Relaxed structures: SrVO3

In SrVO3, every V atom was replaced by Ti, Mn or Nb. Each began in the structure of SrVO3, and the atoms and the lattice relaxed within its symmetry.

SrMnO3 (Pm-3m), held on the lattice of SrVO3, spin-polarized, relaxed in PBEsol (VASP):
{"group": "Pm-3m", "cell": {"a": 3.816}, "sites": [["Mn", "1b", 0.5, 0.5, 0.5], ["O", "3c", 0, 0.5, 0.5], ["Sr", "1a", 0, 0, 0]]}
